Relaxed structures: In4GaP3Sb2

Biaxial strain was applied to In4GaP3Sb2 in the (11-20) plane. Positive strain is tensile. Indices refer to the conventional cell of the ordered crystal (R3m). The atoms and the rest of the lattice relaxed, so that the only stress is the imposed one.

In4GaP3Sb2 (R3m), relaxed in r2SCAN (our DFT code):
{"group": "R3m", "cell": {"a": 4.293, "c": 53.092}, "sites": [["Ga", "3a", 0, 0, 0.3981], ["In", "3a", 0, 0, 0.0046], ["In", "3a", 0, 0, 0.1994], ["In", "3a", 0, 0, 0.5961], ["In", "3a", 0, 0, 0.8031], ["P", "3a", 0, 0, 0.0527], ["P", "3a", 0, 0, 0.2477], ["P", "3a", 0, 0, 0.8511], ["Sb", "3a", 0, 0, 0.448], ["Sb", "3a", 0, 0, 0.6493]]}

In4GaP3Sb2 (R3m), relaxed in SOGGA (VASP):
{"group": "R3m", "cell": {"a": 4.252, "c": 52.697}, "sites": [["Ga", "3a", 0, 0, 0.3978], ["In", "3a", 0, 0, 0.0049], ["In", "3a", 0, 0, 0.1994], ["In", "3a", 0, 0, 0.596], ["In", "3a", 0, 0, 0.8033], ["P", "3a", 0, 0, 0.0529], ["P", "3a", 0, 0, 0.2477], ["P", "3a", 0, 0, 0.8512], ["Sb", "3a", 0, 0, 0.4478], ["Sb", "3a", 0, 0, 0.6491]]}

In4GaP3Sb2 (R3m), relaxed in r2SCAN+D4 (our DFT code):
{"group": "R3m", "cell": {"a": 4.276, "c": 52.917}, "sites": [["Ga", "3a", 0, 0, 0.398], ["In", "3a", 0, 0, 0.0047], ["In", "3a", 0, 0, 0.1994], ["In", "3a", 0, 0, 0.5961], ["In", "3a", 0, 0, 0.8031], ["P", "3a", 0, 0, 0.0527], ["P", "3a", 0, 0, 0.2477], ["P", "3a", 0, 0, 0.8511], ["Sb", "3a", 0, 0, 0.4479], ["Sb", "3a", 0, 0, 0.6492]]}

In4GaP3Sb2 (R3m), relaxed in HSE06 (our DFT code):
{"group": "R3m", "cell": {"a": 4.29, "c": 53.062}, "sites": [["Ga", "3a", 0, 0, 0.3981], ["In", "3a", 0, 0, 0.0045], ["In", "3a", 0, 0, 0.1994], ["In", "3a", 0, 0, 0.5962], ["In", "3a", 0, 0, 0.8031], ["P", "3a", 0, 0, 0.0525], ["P", "3a", 0, 0, 0.2477], ["P", "3a", 0, 0, 0.8511], ["Sb", "3a", 0, 0, 0.4481], ["Sb", "3a", 0, 0, 0.6492]]}

In4GaP3Sb2 (R3m), relaxed in r2SCANh+SOC (our DFT code):
{"group": "R3m", "cell": {"a": 4.279, "c": 52.966}, "sites": [["Ga", "3a", 0, 0, 0.6019], ["In", "3a", 0, 0, 0.1969], ["In", "3a", 0, 0, 0.4038], ["In", "3a", 0, 0, 0.8006], ["In", "3a", 0, 0, 0.9954], ["P", "3a", 0, 0, 0.1489], ["P", "3a", 0, 0, 0.7523], ["P", "3a", 0, 0, 0.9474], ["Sb", "3a", 0, 0, 0.3508], ["Sb", "3a", 0, 0, 0.552]]}

In4GaP3Sb2 (R3m), relaxed in BLYP+D3 (SIESTA):
{"group": "R3m", "cell": {"a": 4.384, "c": 53.887}, "sites": [["Ga", "3a", 0, 0, 0.3982], ["In", "3a", 0, 0, 0.0044], ["In", "3a", 0, 0, 0.1993], ["In", "3a", 0, 0, 0.5962], ["In", "3a", 0, 0, 0.803], ["P", "3a", 0, 0, 0.0525], ["P", "3a", 0, 0, 0.2477], ["P", "3a", 0, 0, 0.8511], ["Sb", "3a", 0, 0, 0.4483], ["Sb", "3a", 0, 0, 0.6493]]}

In4GaP3Sb2 (R3m), -0.8% biaxial strain in the (11-20) plane, relaxed in r2SCAN (our DFT code):
{"group": "Cm", "cell": {"a": 7.377, "b": 4.321, "c": 17.73, "beta": 97.97}, "sites": [["Ga", "2a", 0.3974, 0, 0.194], ["In", "2a", 0.006, 0, 0.0137], ["In", "2a", 0.0974, 0.5, 0.7882], ["In", "2a", 0.1997, 0, 0.5979], ["In", "2a", 0.3043, 0.5, 0.4091], ["P", "2a", 0.0522, 0, 0.1583], ["P", "2a", 0.2478, 0, 0.7434], ["P", "2a", 0.3501, 0.5, 0.5535], ["Sb", "2a", 0.1481, 0.5, 0.9479], ["Sb", "2a", 0.4469, 0, 0.344]]}

In4GaP3Sb2 (R3m), -0.8% biaxial strain in the (11-20) plane, relaxed in PBEsol (our DFT code):
{"group": "Cm", "cell": {"a": 7.336, "b": 4.298, "c": 17.651, "beta": 97.96}, "sites": [["Ga", "2a", 0.3975, 0, 0.1934], ["In", "2a", 0.0057, 0, 0.0141], ["In", "2a", 0.0976, 0.5, 0.7878], ["In", "2a", 0.1998, 0, 0.598], ["In", "2a", 0.3044, 0.5, 0.4095], ["P", "2a", 0.0523, 0, 0.1587], ["P", "2a", 0.2479, 0, 0.7435], ["P", "2a", 0.3502, 0.5, 0.5538], ["Sb", "2a", 0.1478, 0.5, 0.9476], ["Sb", "2a", 0.4468, 0, 0.3437]]}

In4GaP3Sb2 (R3m), -0.8% biaxial strain in the (11-20) plane, relaxed in SOGGA (VASP):
{"group": "Cm", "cell": {"a": 7.305, "b": 4.281, "c": 17.595, "beta": 97.96}, "sites": [["Ga", "2a", 0.3972, 0, 0.1931], ["In", "2a", 0.0057, 0, 0.0144], ["In", "2a", 0.0976, 0.5, 0.7877], ["In", "2a", 0.1998, 0, 0.5979], ["In", "2a", 0.3048, 0.5, 0.4097], ["P", "2a", 0.0521, 0, 0.1589], ["P", "2a", 0.248, 0, 0.7435], ["P", "2a", 0.3501, 0.5, 0.5539], ["Sb", "2a", 0.1475, 0.5, 0.9474], ["Sb", "2a", 0.447, 0, 0.3435]]}

In4GaP3Sb2 (R3m), -0.8% biaxial strain in the (11-20) plane, relaxed in HSE06 (our DFT code):
{"group": "Cm", "cell": {"a": 7.37, "b": 4.316, "c": 17.718, "beta": 97.97}, "sites": [["Ga", "2a", 0.3977, 0, 0.194], ["In", "2a", 0.006, 0, 0.0134], ["In", "2a", 0.0974, 0.5, 0.7882], ["In", "2a", 0.1998, 0, 0.598], ["In", "2a", 0.3039, 0.5, 0.4092], ["P", "2a", 0.0523, 0, 0.158], ["P", "2a", 0.2478, 0, 0.7435], ["P", "2a", 0.3503, 0.5, 0.5536], ["Sb", "2a", 0.1481, 0.5, 0.9478], ["Sb", "2a", 0.4467, 0, 0.3443]]}

In4GaP3Sb2 (R3m), -0.8% biaxial strain in the (11-20) plane, relaxed in r2SCANh+SOC (our DFT code):
{"group": "Cm", "cell": {"a": 7.352, "b": 4.297, "c": 17.683, "beta": 97.97}, "sites": [["Ga", "2a", 0.3974, 0, 0.1941], ["In", "2a", 0.0047, 0, 0.0137], ["In", "2a", 0.0975, 0.5, 0.7882], ["In", "2a", 0.1999, 0, 0.598], ["In", "2a", 0.3038, 0.5, 0.4092], ["P", "2a", 0.0521, 0, 0.1582], ["P", "2a", 0.2479, 0, 0.7434], ["P", "2a", 0.3506, 0.5, 0.5535], ["Sb", "2a", 0.1484, 0.5, 0.9477], ["Sb", "2a", 0.4478, 0, 0.344]]}

In4GaP3Sb2 (R3m), -0.8% biaxial strain in the (11-20) plane, relaxed in BLYP+D3 (SIESTA):
{"group": "Cm", "cell": {"a": 7.533, "b": 4.41, "c": 17.995, "beta": 98.02}, "sites": [["Ga", "2a", 0.3974, 0, 0.1943], ["In", "2a", 0.0056, 0, 0.0129], ["In", "2a", 0.0974, 0.5, 0.7884], ["In", "2a", 0.1996, 0, 0.5976], ["In", "2a", 0.3042, 0.5, 0.4087], ["P", "2a", 0.0517, 0, 0.1578], ["P", "2a", 0.2478, 0, 0.7435], ["P", "2a", 0.3503, 0.5, 0.5535], ["Sb", "2a", 0.1484, 0.5, 0.9482], ["Sb", "2a", 0.4476, 0, 0.3451]]}

In4GaP3Sb2 (R3m), +0.8% biaxial strain in the (11-20) plane, relaxed in r2SCAN (our DFT code):
{"group": "Cm", "cell": {"a": 7.496, "b": 4.267, "c": 18.016, "beta": 97.97}, "sites": [["Ga", "2a", 0.1011, 0.5, 0.8055], ["In", "2a", 0.198, 0, 0.5906], ["In", "2a", 0.301, 0.5, 0.4016], ["In", "2a", 0.4049, 0, 0.2113], ["In", "2a", 0.4968, 0.5, 0.986], ["P", "2a", 0.1482, 0, 0.4471], ["P", "2a", 0.2523, 0.5, 0.2571], ["P", "2a", 0.4469, 0.5, 0.8423], ["Sb", "2a", 0.0509, 0.5, 0.6561], ["Sb", "2a", 0.3497, 0, 0.0523]]}

In4GaP3Sb2 (R3m), +0.8% biaxial strain in the (11-20) plane, relaxed in PBEsol (our DFT code):
{"group": "Cm", "cell": {"a": 7.455, "b": 4.244, "c": 17.936, "beta": 97.96}, "sites": [["Ga", "2a", 0.1016, 0.5, 0.806], ["In", "2a", 0.1978, 0, 0.5901], ["In", "2a", 0.3012, 0.5, 0.4016], ["In", "2a", 0.4053, 0, 0.2117], ["In", "2a", 0.4959, 0.5, 0.9856], ["P", "2a", 0.1482, 0, 0.4469], ["P", "2a", 0.2525, 0.5, 0.2571], ["P", "2a", 0.4469, 0.5, 0.842], ["Sb", "2a", 0.0511, 0.5, 0.6564], ["Sb", "2a", 0.3494, 0, 0.0526]]}

In4GaP3Sb2 (R3m), +0.8% biaxial strain in the (11-20) plane, relaxed in SOGGA (VASP):
{"group": "Cm", "cell": {"a": 7.423, "b": 4.224, "c": 17.879, "beta": 97.96}, "sites": [["Ga", "2a", 0.1018, 0.5, 0.8063], ["In", "2a", 0.1977, 0, 0.5899], ["In", "2a", 0.301, 0.5, 0.4016], ["In", "2a", 0.4053, 0, 0.2118], ["In", "2a", 0.4962, 0.5, 0.9853], ["P", "2a", 0.1479, 0, 0.4468], ["P", "2a", 0.2524, 0.5, 0.2571], ["P", "2a", 0.4468, 0.5, 0.8418], ["Sb", "2a", 0.0511, 0.5, 0.6567], ["Sb", "2a", 0.3497, 0, 0.0528]]}

In4GaP3Sb2 (R3m), +0.8% biaxial strain in the (11-20) plane, relaxed in HSE06 (our DFT code):
{"group": "Cm", "cell": {"a": 7.489, "b": 4.265, "c": 18.004, "beta": 97.97}, "sites": [["Ga", "2a", 0.3987, 0, 0.1946], ["In", "2a", 0.0029, 0, 0.0137], ["In", "2a", 0.0952, 0.5, 0.7887], ["In", "2a", 0.1991, 0, 0.5984], ["In", "2a", 0.3022, 0.5, 0.4095], ["P", "2a", 0.0529, 0, 0.1573], ["P", "2a", 0.2479, 0, 0.743], ["P", "2a", 0.3518, 0.5, 0.553], ["Sb", "2a", 0.15, 0.5, 0.9476], ["Sb", "2a", 0.4493, 0, 0.3442]]}

In4GaP3Sb2 (R3m), +0.8% biaxial strain in the (11-20) plane, relaxed in r2SCANh+SOC (our DFT code):
{"group": "Cm", "cell": {"a": 7.47, "b": 4.263, "c": 17.968, "beta": 97.97}, "sites": [["Ga", "2a", 0.3988, 0, 0.1946], ["In", "2a", 0.0043, 0, 0.0139], ["In", "2a", 0.095, 0.5, 0.7887], ["In", "2a", 0.199, 0, 0.5984], ["In", "2a", 0.3029, 0.5, 0.4094], ["P", "2a", 0.0528, 0, 0.1575], ["P", "2a", 0.2476, 0, 0.7429], ["P", "2a", 0.3515, 0.5, 0.5529], ["Sb", "2a", 0.1497, 0.5, 0.9477], ["Sb", "2a", 0.4485, 0, 0.344]]}

In4GaP3Sb2 (R3m), +0.8% biaxial strain in the (11-20) plane, relaxed in BLYP+D3 (SIESTA):
{"group": "Cm", "cell": {"a": 7.655, "b": 4.36, "c": 18.285, "beta": 98.02}, "sites": [["Ga", "2a", 0.101, 0.5, 0.8051], ["In", "2a", 0.1983, 0, 0.591], ["In", "2a", 0.3012, 0.5, 0.402], ["In", "2a", 0.4048, 0, 0.2111], ["In", "2a", 0.4964, 0.5, 0.9867], ["P", "2a", 0.1484, 0, 0.4471], ["P", "2a", 0.2523, 0.5, 0.257], ["P", "2a", 0.447, 0.5, 0.8428], ["Sb", "2a", 0.0509, 0.5, 0.655], ["Sb", "2a", 0.3495, 0, 0.052]]}

In4GaP3Sb2 (R3m), +1.6% biaxial strain in the (11-20) plane, relaxed in r2SCAN (our DFT code):
{"group": "Cm", "cell": {"a": 7.556, "b": 4.246, "c": 18.159, "beta": 97.97}, "sites": [["Ga", "2a", 0.3997, 0, 0.1948], ["In", "2a", 0.0023, 0, 0.0141], ["In", "2a", 0.0941, 0.5, 0.7889], ["In", "2a", 0.1987, 0, 0.5985], ["In", "2a", 0.3013, 0.5, 0.4096], ["P", "2a", 0.0531, 0, 0.1574], ["P", "2a", 0.2476, 0, 0.7426], ["P", "2a", 0.3524, 0.5, 0.5526], ["Sb", "2a", 0.1509, 0.5, 0.9477], ["Sb", "2a", 0.45, 0, 0.3439]]}

In4GaP3Sb2 (R3m), +1.6% biaxial strain in the (11-20) plane, relaxed in PBEsol (our DFT code):
{"group": "Cm", "cell": {"a": 7.514, "b": 4.213, "c": 18.078, "beta": 97.96}, "sites": [["Ga", "2a", 0.1011, 0.5, 0.8059], ["In", "2a", 0.1991, 0, 0.5897], ["In", "2a", 0.3015, 0.5, 0.4013], ["In", "2a", 0.4063, 0, 0.2116], ["In", "2a", 0.4976, 0.5, 0.9855], ["P", "2a", 0.1472, 0, 0.447], ["P", "2a", 0.2522, 0.5, 0.2573], ["P", "2a", 0.4465, 0.5, 0.8424], ["Sb", "2a", 0.0499, 0.5, 0.6565], ["Sb", "2a", 0.3485, 0, 0.0528]]}

In4GaP3Sb2 (R3m), +1.6% biaxial strain in the (11-20) plane, relaxed in SOGGA (VASP):
{"group": "Cm", "cell": {"a": 7.482, "b": 4.192, "c": 18.021, "beta": 97.96}, "sites": [["Ga", "2a", 0.1015, 0.5, 0.8062], ["In", "2a", 0.1991, 0, 0.5895], ["In", "2a", 0.3012, 0.5, 0.4013], ["In", "2a", 0.4064, 0, 0.2116], ["In", "2a", 0.4978, 0.5, 0.9851], ["P", "2a", 0.1468, 0, 0.4469], ["P", "2a", 0.2521, 0.5, 0.2574], ["P", "2a", 0.4465, 0.5, 0.8422], ["Sb", "2a", 0.0499, 0.5, 0.6569], ["Sb", "2a", 0.3487, 0, 0.053]]}

In4GaP3Sb2 (R3m), +1.6% biaxial strain in the (11-20) plane, relaxed in r2SCAN+D4 (our DFT code):
{"group": "Cm", "cell": {"a": 7.526, "b": 4.228, "c": 18.095, "beta": 97.97}, "sites": [["Ga", "2a", 0.3996, 0, 0.1947], ["In", "2a", 0.0023, 0, 0.0143], ["In", "2a", 0.094, 0.5, 0.7889], ["In", "2a", 0.1986, 0, 0.5985], ["In", "2a", 0.3013, 0.5, 0.4096], ["P", "2a", 0.0534, 0, 0.1575], ["P", "2a", 0.2477, 0, 0.7427], ["P", "2a", 0.3525, 0.5, 0.5526], ["Sb", "2a", 0.1509, 0.5, 0.9476], ["Sb", "2a", 0.4499, 0, 0.3436]]}

In4GaP3Sb2 (R3m), +1.6% biaxial strain in the (11-20) plane, relaxed in HSE06 (our DFT code):
{"group": "Cm", "cell": {"a": 7.549, "b": 4.244, "c": 18.147, "beta": 97.97}, "sites": [["Ga", "2a", 0.3995, 0, 0.1949], ["In", "2a", 0.0018, 0, 0.0138], ["In", "2a", 0.0944, 0.5, 0.7889], ["In", "2a", 0.1988, 0, 0.5986], ["In", "2a", 0.3016, 0.5, 0.4097], ["P", "2a", 0.053, 0, 0.157], ["P", "2a", 0.2479, 0, 0.7427], ["P", "2a", 0.3524, 0.5, 0.5527], ["Sb", "2a", 0.1504, 0.5, 0.9476], ["Sb", "2a", 0.4502, 0, 0.3442]]}

In4GaP3Sb2 (R3m), +1.6% biaxial strain in the (11-20) plane, relaxed in r2SCANh+SOC (our DFT code):
{"group": "Cm", "cell": {"a": 7.53, "b": 4.241, "c": 18.111, "beta": 97.97}, "sites": [["Ga", "2a", 0.1004, 0.5, 0.8051], ["In", "2a", 0.1977, 0, 0.5905], ["In", "2a", 0.3013, 0.5, 0.4015], ["In", "2a", 0.4059, 0, 0.2111], ["In", "2a", 0.497, 0.5, 0.986], ["P", "2a", 0.1479, 0, 0.4474], ["P", "2a", 0.2524, 0.5, 0.2573], ["P", "2a", 0.4471, 0.5, 0.8428], ["Sb", "2a", 0.0504, 0.5, 0.656], ["Sb", "2a", 0.3499, 0, 0.0524]]}

In4GaP3Sb2 (R3m), +1.6% biaxial strain in the (11-20) plane, relaxed in BLYP+D3 (SIESTA):
{"group": "Cm", "cell": {"a": 7.715, "b": 4.335, "c": 18.43, "beta": 98.02}, "sites": [["Ga", "2a", 0.0999, 0.5, 0.8051], ["In", "2a", 0.1994, 0, 0.5907], ["In", "2a", 0.3015, 0.5, 0.4017], ["In", "2a", 0.4057, 0, 0.2109], ["In", "2a", 0.4982, 0.5, 0.9867], ["P", "2a", 0.1477, 0, 0.4473], ["P", "2a", 0.2522, 0.5, 0.2571], ["P", "2a", 0.4465, 0.5, 0.8432], ["Sb", "2a", 0.05, 0.5, 0.6552], ["Sb", "2a", 0.3489, 0, 0.0521]]}

In4GaP3Sb2 (R3m), +1.6% biaxial strain in the (11-20) plane, other dimensions held, relaxed in r2SCAN (our DFT code):
{"group": "Cm", "cell": {"a": 7.556, "b": 4.294, "c": 18.159, "beta": 97.97}, "sites": [["Ga", "2a", 0.3991, 0, 0.1949], ["In", "2a", 0.0029, 0, 0.0138], ["In", "2a", 0.095, 0.5, 0.7887], ["In", "2a", 0.199, 0, 0.5984], ["In", "2a", 0.302, 0.5, 0.4093], ["P", "2a", 0.0527, 0, 0.1573], ["P", "2a", 0.2476, 0, 0.7427], ["P", "2a", 0.3518, 0.5, 0.5527], ["Sb", "2a", 0.1503, 0.5, 0.9479], ["Sb", "2a", 0.4494, 0, 0.3442]]}

In4GaP3Sb2 (R3m), +1.6% biaxial strain in the (11-20) plane, other dimensions held, relaxed in PBEsol (our DFT code):
{"group": "Cm", "cell": {"a": 7.514, "b": 4.27, "c": 18.078, "beta": 97.96}, "sites": [["Ga", "2a", 0.1013, 0.5, 0.8057], ["In", "2a", 0.1979, 0, 0.5901], ["In", "2a", 0.3012, 0.5, 0.4016], ["In", "2a", 0.4053, 0, 0.2118], ["In", "2a", 0.4962, 0.5, 0.9858], ["P", "2a", 0.1483, 0, 0.447], ["P", "2a", 0.2525, 0.5, 0.2572], ["P", "2a", 0.447, 0.5, 0.8424], ["Sb", "2a", 0.0509, 0.5, 0.656], ["Sb", "2a", 0.3494, 0, 0.0524]]}

In4GaP3Sb2 (R3m), +1.6% biaxial strain in the (11-20) plane, other dimensions held, relaxed in SOGGA (VASP):
{"group": "Cm", "cell": {"a": 7.482, "b": 4.252, "c": 18.021, "beta": 97.96}, "sites": [["Ga", "2a", 0.1015, 0.5, 0.8059], ["In", "2a", 0.1978, 0, 0.59], ["In", "2a", 0.301, 0.5, 0.4016], ["In", "2a", 0.4053, 0, 0.2118], ["In", "2a", 0.4965, 0.5, 0.9855], ["P", "2a", 0.148, 0, 0.4469], ["P", "2a", 0.2523, 0.5, 0.2572], ["P", "2a", 0.447, 0.5, 0.8422], ["Sb", "2a", 0.0509, 0.5, 0.6563], ["Sb", "2a", 0.3497, 0, 0.0526]]}

In4GaP3Sb2 (R3m), +1.6% biaxial strain in the (11-20) plane, other dimensions held, relaxed in HSE06 (our DFT code):
{"group": "Cm", "cell": {"a": 7.549, "b": 4.29, "c": 18.147, "beta": 97.97}, "sites": [["Ga", "2a", 0.399, 0, 0.1949], ["In", "2a", 0.0026, 0, 0.0135], ["In", "2a", 0.0952, 0.5, 0.7887], ["In", "2a", 0.1991, 0, 0.5984], ["In", "2a", 0.3022, 0.5, 0.4094], ["P", "2a", 0.0527, 0, 0.157], ["P", "2a", 0.2479, 0, 0.7428], ["P", "2a", 0.3518, 0.5, 0.5528], ["Sb", "2a", 0.1501, 0.5, 0.9478], ["Sb", "2a", 0.4495, 0, 0.3446]]}

In4GaP3Sb2 (R3m), +1.6% biaxial strain in the (11-20) plane, other dimensions held, relaxed in r2SCANh+SOC (our DFT code):
{"group": "Cm", "cell": {"a": 7.53, "b": 4.279, "c": 18.111, "beta": 97.97}, "sites": [["Ga", "2a", 0.1008, 0.5, 0.8051], ["In", "2a", 0.1972, 0, 0.5907], ["In", "2a", 0.3011, 0.5, 0.4016], ["In", "2a", 0.4052, 0, 0.2112], ["In", "2a", 0.4962, 0.5, 0.9862], ["P", "2a", 0.1484, 0, 0.4473], ["P", "2a", 0.2524, 0.5, 0.2572], ["P", "2a", 0.4473, 0.5, 0.8428], ["Sb", "2a", 0.0511, 0.5, 0.6557], ["Sb", "2a", 0.3503, 0, 0.0522]]}

In4GaP3Sb2 (R3m), +1.6% biaxial strain in the (11-20) plane, other dimensions held, relaxed in BLYP+D3 (SIESTA):
{"group": "Cm", "cell": {"a": 7.715, "b": 4.384, "c": 18.43, "beta": 98.02}, "sites": [["Ga", "2a", 0.3995, 0, 0.1951], ["In", "2a", 0.0031, 0, 0.0131], ["In", "2a", 0.095, 0.5, 0.7889], ["In", "2a", 0.1987, 0, 0.5981], ["In", "2a", 0.3017, 0.5, 0.409], ["P", "2a", 0.0529, 0, 0.1569], ["P", "2a", 0.2476, 0, 0.7429], ["P", "2a", 0.3515, 0.5, 0.5527], ["Sb", "2a", 0.1505, 0.5, 0.9481], ["Sb", "2a", 0.4495, 0, 0.3452]]}
